Relaxed structures: Ag3Au3Sn2

In Ag3Au3Sn2, every Sn atom was replaced by Sb or Pb. Each began in the structure of Ag3Au3Sn2, and the atoms and the lattice relaxed within its symmetry.

Ag3Au3Pb2 (R3m), held on the lattice of Ag3Au3Sn2, relaxed in PBEsol (VASP):
{"group": "R3m", "cell": {"a": 4.719, "c": 23.03}, "sites": [["Ag", "3a", 0, 0, 0.3741], ["Ag", "3a", 0, 0, 0.6249], ["Ag", "3a", 0, 0, 0.8759], ["Au", "3a", 0, 0, 0.1253], ["Au", "3a", 0, 0, 0.2502], ["Au", "3a", 0, 0, 0.7496], ["Pb", "3a", 0, 0, 0.0003], ["Pb", "3a", 0, 0, 0.4998]]}
